Relaxed structures: HfCu2Si2

Films of HfCu2Si2 with (100) faces were cut to different thicknesses. Each has the bulk's composition, and bare surfaces. Indices refer to the conventional cell of the ordered crystal (I4/mmm). The in-plane lattice was held at the bulk's, and all atoms relaxed.

The (100) surface of HfCu2Si2 (I4/mmm), 3.7 Å film, relaxed in r2SCAN:
10
Lattice="10.1701 0 0 0 3.7129 0 0 0 14.8444" pbc="T T F"
Cu 2.651 0 6.429
Cu 7.52 0 6.429
Si 1.255 1.856 6.387
Si 8.915 1.856 6.387
Hf 5.085 1.856 6.978
Hf 0 0 7.866
Cu 2.434 1.856 8.416
Cu 7.736 1.856 8.416
Si 3.83 0 8.458
Si 6.34 0 8.458

The (100) surface of HfCu2Si2 (I4/mmm), 3.7 Å film, relaxed in PBEsol:
10
Lattice="10.1499 0 0 0 3.6968 0 0 0 14.8444" pbc="T T F"
Cu 2.667 0 6.428
Cu 7.483 0 6.428
Si 1.268 1.848 6.38
Si 8.882 1.848 6.38
Hf 5.075 1.848 6.975
Hf 0 0 7.869
Cu 2.408 1.848 8.416
Cu 7.742 1.848 8.416
Si 3.807 0 8.465
Si 6.343 0 8.465

The (100) surface of HfCu2Si2 (I4/mmm), 3.7 Å film, relaxed in r2SCAN+SOC:
10
Lattice="10.1755 0 0 0 3.711 0 0 0 14.8444" pbc="T T F"
Cu 2.653 0 6.432
Cu 7.523 0 6.432
Si 1.255 1.856 6.385
Si 8.92 1.856 6.385
Hf 5.088 1.856 6.983
Hf 0 0 7.862
Cu 2.435 1.856 8.412
Cu 7.74 1.856 8.412
Si 3.832 0 8.459
Si 6.343 0 8.459

The (100) surface of HfCu2Si2 (I4/mmm), 5.5 Å film, relaxed in r2SCAN:
15
Lattice="10.1701 0 0 0 3.7129 0 0 0 16.6888" pbc="T T F"
Si 1.143 1.856 6.337
Si 9.027 1.856 6.337
Cu 2.509 0 6.511
Cu 7.661 0 6.511
Hf 5.085 1.856 6.835
Hf 0 0 8.344
Si 3.884 0 8.344
Si 6.286 0 8.344
Cu 2.39 1.856 8.344
Cu 7.78 1.856 8.344
Hf 5.085 1.856 9.854
Cu 2.509 0 10.178
Cu 7.661 0 10.178
Si 1.143 1.856 10.352
Si 9.027 1.856 10.352

The (100) surface of HfCu2Si2 (I4/mmm), 5.5 Å film, relaxed in PBEsol:
15
Lattice="10.1499 0 0 0 3.6968 0 0 0 16.6888" pbc="T T F"
Si 1.145 1.848 6.342
Si 9.005 1.848 6.342
Cu 2.518 0 6.503
Cu 7.632 0 6.503
Hf 5.075 1.848 6.834
Hf 0 0 8.344
Si 3.875 0 8.344
Si 6.275 0 8.344
Cu 2.383 1.848 8.344
Cu 7.767 1.848 8.344
Hf 5.075 1.848 9.855
Cu 2.518 0 10.186
Cu 7.632 0 10.186
Si 1.145 1.848 10.346
Si 9.005 1.848 10.346

The (100) surface of HfCu2Si2 (I4/mmm), 5.5 Å film, relaxed in r2SCAN+SOC:
15
Lattice="10.1755 0 0 0 3.711 0 0 0 16.6888" pbc="T T F"
Si 1.143 1.856 6.338
Si 9.033 1.856 6.338
Cu 2.512 0 6.511
Cu 7.664 0 6.511
Hf 5.088 1.856 6.835
Hf 0 0 8.344
Si 3.887 0 8.344
Si 6.288 0 8.344
Cu 2.392 1.856 8.344
Cu 7.784 1.856 8.344
Hf 5.088 1.856 9.854
Cu 2.512 0 10.178
Cu 7.664 0 10.178
Si 1.143 1.856 10.351
Si 9.033 1.856 10.351

The (100) surface of HfCu2Si2 (I4/mmm), 7.4 Å film, relaxed in r2SCAN:
20
Lattice="10.1701 0 0 0 3.7129 0 0 0 18.5332" pbc="T T F"
Si 1.159 1.856 6.299
Si 9.011 1.856 6.299
Cu 2.52 0 6.507
Cu 7.651 0 6.507
Hf 5.085 1.856 6.744
Si 3.937 0 8.334
Si 6.233 0 8.334
Cu 2.466 1.856 8.314
Cu 7.704 1.856 8.314
Hf 0 0 8.36
Cu 2.619 0 10.219
Cu 7.551 0 10.219
Si 1.148 1.856 10.199
Hf 5.085 1.856 10.173
Si 9.022 1.856 10.199
Hf 0 0 11.789
Cu 2.565 1.856 12.026
Cu 7.605 1.856 12.026
Si 3.926 0 12.234
Si 6.244 0 12.234

The (100) surface of HfCu2Si2 (I4/mmm), 7.4 Å film, relaxed in PBEsol:
20
Lattice="10.1499 0 0 0 3.6968 0 0 0 18.5332" pbc="T T F"
Si 1.162 1.848 6.309
Si 8.988 1.848 6.309
Cu 2.529 0 6.506
Cu 7.621 0 6.506
Hf 5.075 1.848 6.752
Si 3.929 0 8.341
Si 6.221 0 8.341
Cu 2.462 1.848 8.315
Cu 7.688 1.848 8.315
Hf 0 0 8.361
Cu 2.613 0 10.218
Cu 7.537 0 10.218
Si 1.146 1.848 10.192
Hf 5.075 1.848 10.172
Si 9.004 1.848 10.192
Hf 0 0 11.782
Cu 2.546 1.848 12.027
Cu 7.604 1.848 12.027
Si 3.913 0 12.224
Si 6.237 0 12.224

The (100) surface of HfCu2Si2 (I4/mmm), 7.4 Å film, relaxed in r2SCAN+SOC:
20
Lattice="10.1755 0 0 0 3.711 0 0 0 18.5332" pbc="T T F"
Si 1.159 1.856 6.3
Si 9.017 1.856 6.3
Cu 2.521 0 6.508
Cu 7.654 0 6.508
Hf 5.088 1.856 6.746
Si 3.94 0 8.335
Si 6.235 0 8.335
Cu 2.467 1.856 8.315
Cu 7.708 1.856 8.315
Hf 0 0 8.361
Cu 2.62 0 10.219
Cu 7.555 0 10.219
Si 1.148 1.856 10.199
Hf 5.088 1.856 10.173
Si 9.028 1.856 10.199
Hf 0 0 11.787
Cu 2.566 1.856 12.025
Cu 7.609 1.856 12.025
Si 3.929 0 12.233
Si 6.247 0 12.233
